Relaxed structures: W3Se2Te4

One point defect at a time was put into W3Se2Te4: Te vacancy (site 1 of 2); W vacancy (next to 6 Se); W vacancy (next to 6 Te). The perfect cell has 36 atoms. Its lattice was held, and the atoms relaxed.

W3Se2Te4 (P-6m2), relaxed in vdW-DF3-opt2 (Quantum ESPRESSO):
{"group": "P-6m2", "cell": {"a": 3.453, "c": 21.41}, "sites": [["Se", "2h", "1/3", "2/3", 0.0759], ["Te", "2g", 0, 0, 0.2298], ["Te", "2g", 0, 0, 0.4029], ["W", "1a", 0, 0, 0], ["W", "2h", "1/3", "2/3", 0.3163]]}

A neutral Te vacancy (site 1 of 2) in W3Se2Te4 (P-6m2), 36-atom cell, relaxed in r2SCAN+rVV10 (our DFT code):
{"group": "P3m1", "cell": {"a": 6.903, "c": 21.537}, "sites": [["Se", "1a", 0, 0, 0.0758], ["Se", "1a", 0, 0, 0.9258], ["Se", "3d", 0.0008, 0.5004, 0.0757], ["Se", "3d", 0.5002, 0.0003, 0.9257], ["Te", "1b", "1/3", "2/3", 0.4106], ["Te", "1b", "1/3", "2/3", 0.599], ["Te", "1b", "1/3", "2/3", 0.7688], ["Te", "3d", 0.3332, 0.1666, 0.7689], ["Te", "3d", 0.3333, 0.1667, 0.5984], ["Te", "3d", 0.3342, 0.1671, 0.2314], ["Te", "3d", 0.3422, 0.1711, 0.3964], ["W", "1a", 0, 0, 0.3149], ["W", "1a", 0, 0, 0.6836], ["W", "1b", "1/3", "2/3", 0.0005], ["W", "3d", 0.0384, 0.5192, 0.3156], ["W", "3d", 0.3334, 0.1667, 0.0008], ["W", "3d", 0.5003, 0.0006, 0.6837]]}

A neutral Te vacancy (site 1 of 2) in W3Se2Te4 (P-6m2), 36-atom cell, relaxed in rVV10 (our DFT code):
{"group": "P3m1", "cell": {"a": 7.016, "c": 21.476}, "sites": [["Se", "1a", 0, 0, 0.0776], ["Se", "1a", 0, 0, 0.9246], ["Se", "3d", 0.001, 0.5005, 0.0776], ["Se", "3d", 0.5002, 0.0003, 0.9244], ["Te", "1b", "1/3", "2/3", 0.415], ["Te", "1b", "1/3", "2/3", 0.5963], ["Te", "1b", "1/3", "2/3", 0.7692], ["Te", "3d", 0.3331, 0.1665, 0.7694], ["Te", "3d", 0.3333, 0.1666, 0.5952], ["Te", "3d", 0.3348, 0.1674, 0.2308], ["Te", "3d", 0.3422, 0.1711, 0.3986], ["W", "1a", 0, 0, 0.3156], ["W", "1a", 0, 0, 0.6823], ["W", "1b", "1/3", "2/3", 0.0007], ["W", "3d", 0.0438, 0.5219, 0.3163], ["W", "3d", 0.3334, 0.1667, 0.0011], ["W", "3d", 0.5006, 0.0012, 0.6825]]}

A neutral W vacancy (next to 6 Se) in W3Se2Te4 (P-6m2), 36-atom cell, spin-polarized, relaxed in r2SCAN+rVV10 (our DFT code):
{"group": "P-6m2", "cell": {"a": 6.903, "c": 21.537}, "sites": [["Se", "2g", 0, 0, 0.0724], ["Se", "6n", 0.5052, 0.0104, 0.0754], ["Te", "2h", "1/3", "2/3", 0.23], ["Te", "2h", "1/3", "2/3", 0.4004], ["Te", "6n", 0.3329, 0.1665, 0.23], ["Te", "6n", 0.3335, 0.1668, 0.4005], ["W", "2g", 0, 0, 0.3154], ["W", "3j", 0.3502, 0.1751, 0], ["W", "6n", 0.5, 0.0001, 0.3152]]}

A neutral W vacancy (next to 6 Se) in W3Se2Te4 (P-6m2), 36-atom cell, spin-polarized, relaxed in rVV10 (our DFT code):
{"group": "P-6m2", "cell": {"a": 7.016, "c": 21.476}, "sites": [["Se", "2g", 0, 0, 0.0739], ["Se", "6n", 0.5049, 0.0098, 0.0769], ["Te", "2h", "1/3", "2/3", 0.2296], ["Te", "2h", "1/3", "2/3", 0.4037], ["Te", "6n", 0.3328, 0.1664, 0.2297], ["Te", "6n", 0.3336, 0.1668, 0.4038], ["W", "2g", 0, 0, 0.317], ["W", "3j", 0.3499, 0.175, 0], ["W", "6n", 0.0001, 0.5, 0.3167]]}

A neutral W vacancy (next to 6 Te) in W3Se2Te4 (P-6m2), 36-atom cell, relaxed in r2SCAN+rVV10 (our DFT code):
{"group": "P3m1", "cell": {"a": 6.903, "c": 21.537}, "sites": [["Se", "1a", 0, 0, 0.0736], ["Se", "1a", 0, 0, 0.9234], ["Se", "3d", 0.0004, 0.5002, 0.9235], ["Se", "3d", 0.5007, 0.0013, 0.0734], ["Te", "1b", "1/3", "2/3", 0.219], ["Te", "1b", "1/3", "2/3", 0.418], ["Te", "1b", "1/3", "2/3", 0.599], ["Te", "1b", "1/3", "2/3", 0.768], ["Te", "3d", 0.333, 0.1665, 0.7684], ["Te", "3d", 0.3333, 0.1666, 0.5977], ["Te", "3d", 0.3387, 0.1693, 0.2394], ["Te", "3d", 0.3393, 0.1697, 0.3975], ["W", "1a", 0, 0, 0.683], ["W", "1b", "1/3", "2/3", 0.9987], ["W", "3d", 0.0557, 0.5279, 0.3184], ["W", "3d", 0.3331, 0.1665, 0.9984], ["W", "3d", 0.5007, 0.0014, 0.6832]]}

A neutral W vacancy (next to 6 Te) in W3Se2Te4 (P-6m2), 36-atom cell, relaxed in rVV10 (our DFT code):
{"group": "P3m1", "cell": {"a": 7.016, "c": 21.476}, "sites": [["Se", "1a", 0, 0, 0.0753], ["Se", "1a", 0, 0, 0.922], ["Se", "3d", 0.0004, 0.5002, 0.9221], ["Se", "3d", 0.5008, 0.0015, 0.075], ["Te", "1b", "1/3", "2/3", 0.218], ["Te", "1b", "1/3", "2/3", 0.4211], ["Te", "1b", "1/3", "2/3", 0.5966], ["Te", "1b", "1/3", "2/3", 0.7685], ["Te", "3d", 0.3329, 0.1665, 0.7691], ["Te", "3d", 0.3332, 0.1666, 0.5947], ["Te", "3d", 0.3376, 0.1688, 0.2388], ["Te", "3d", 0.3383, 0.1691, 0.4002], ["W", "1a", 0, 0, 0.6819], ["W", "1b", "1/3", "2/3", 0.9989], ["W", "3d", 0.0556, 0.5278, 0.3194], ["W", "3d", 0.333, 0.1665, 0.9985], ["W", "3d", 0.5011, 0.0022, 0.6821]]}

A neutral W vacancy (next to 6 Te) in W3Se2Te4 (P-6m2), 36-atom cell, relaxed in vdW-DF3-opt2 (Quantum ESPRESSO):
{"group": "P3m1", "cell": {"a": 6.907, "c": 21.41}, "sites": [["Se", "1a", 0, 0, 0.0745], ["Se", "1a", 0, 0, 0.9226], ["Se", "3d", 0.0005, 0.5002, 0.9227], ["Se", "3d", 0.5007, 0.0015, 0.0743], ["Te", "1b", "1/3", "2/3", 0.2175], ["Te", "1b", "1/3", "2/3", 0.4192], ["Te", "1b", "1/3", "2/3", 0.5978], ["Te", "1b", "1/3", "2/3", 0.7695], ["Te", "3d", 0.333, 0.1665, 0.7699], ["Te", "3d", 0.3332, 0.1666, 0.5964], ["Te", "3d", 0.3357, 0.1679, 0.2382], ["Te", "3d", 0.3365, 0.1682, 0.3984], ["W", "1a", 0, 0, 0.6831], ["W", "1b", "1/3", "2/3", 0.9988], ["W", "3d", 0.0543, 0.5271, 0.3182], ["W", "3d", 0.3331, 0.1665, 0.9984], ["W", "3d", 0.5008, 0.0017, 0.6833]]}
